Orthorhombic Ca3Fe2O5 from first principles

The starting structure is that of Sr3Fe2O5 (Immm), with Sr replaced by Ca.

Method
VASP relaxed the atoms and the lattice in PBE+U, with PBE PAW potentials (O, Ca_pv, Fe_pv), a 520 eV cutoff, Gaussian smearing of 0.05 eV, U = 5.3 eV on Fe d and 5×5×5 k-points along the computed cell's own vectors. r2SCAN was run once at that geometry, with no U, from the same starting spins. The spins are collinear and spin–orbit coupling is left out, so no moment has an orbital part. An atom's moment is the part within a sphere round it, so the atoms' moments needn't add up to the cell's. In a test, such moments on V to Ni lay typically 0.2 to 0.4 μB from measured ordered moments. In a test, a search of spin orders like the one below ended with antiparallel spins for three in four known antiferromagnets, and with parallel ones for seven in eight ferromagnets.

Computing times, on virtual CPUs of a shared server
Method | k-points | Work | Runs | Total CPU time
PBE+U (VASP) | 5×5×5 | 1 cell of 20 atoms, relaxed | 10 | 6.6 h
r2SCAN (VASP) | 5×5×5 | 1 cell of 20 atoms, fixed geometry | 1 | 1.8 h
A total includes any relaxation, mostly from another method's geometry, and further runs for band edges, spin states, other properties or references, whose cells and meshes can differ.

A machine-learned potential finds that the relaxed structure, once disturbed, distorts and gains about 15 meV per atom or more. The PBE+U formation energy is against the pure elements, each relaxed by the same method but with no U on Fe. It includes the fitted corrections of Wang et al. (2021) that the Materials Project uses: −0.687 eV for each O and −2.256 eV for each Fe. In a test on known compounds, such values lay typically 0.05 eV per atom from measured enthalpies, and over 0.18 in one case of ten. It doesn't show whether the crystal is stable against other compounds.

Structure
The crystal is orthorhombic (Immm). Its 20-atom cell in POSCAR format:
Ca3Fe2O5
1.0
3.2761 -3.9084 0
3.2761 3.9084 0
1.638 -1.9542 10.256
O Ca Fe
10 6 4
Direct
0.8025 0 0.3949
0.1975 0 0.6051
0.1527 0.75 0.1946
0.8473 0.25 0.8054
0 0 0
0.3025 0.5 0.3949
0.6975 0.5 0.6051
0.6527 0.25 0.1946
0.3473 0.75 0.8054
0.5 0.5 0
0.6907 0 0.6186
0.3093 0 0.3814
0.5 0 0
0.1907 0.5 0.6186
0.8093 0.5 0.3814
0 0.5 0
0.9014 0 0.1972
0.0986 0 0.8028
0.4014 0.5 0.1972
0.5986 0.5 0.8028

Spin moments in μB, in the same order of atoms:
PBE+U: 0.06 −0.06 0.00 0.00 0.00 −0.06 0.06 0.00 0.00 0.00 0.01 −0.01 0.00 −0.01 0.01 0.00 3.67 −3.67 −3.67 3.67
r2SCAN: 0.10 −0.10 0.00 0.00 0.00 −0.10 0.10 0.00 0.00 0.00 0.01 −0.01 0.00 −0.01 0.01 0.00 3.53 −3.53 −3.53 3.53

Results
Net spin moment of the 20-atom cell: PBE+U gives 0.00 μB, r2SCAN gives 0.00 μB
Formation energy: PBE+U gives −2.533 eV/atom
Volume: PBE+U gives 13.13 Å³ per atom

In PBE+U the state given has antiparallel spins that cancel, and a gap at the computed k-points. Its spins started with sizes of 5 μB on Fe. The cell was doubled to hold this order. The crystal was first relaxed from a start with parallel spins, and two other patterns of signs were then tried at that geometry. The lower lay 80 meV per atom of Fe below the first state, so it was relaxed in its turn and is the one given. The first had parallel spins, with a net moment of 16.00 μB for this cell. An order that wasn't tried may lie lower. The relaxation kept the symmetry of the atoms and their starting spins. Any distortions of under 0.02 Å were then averaged out.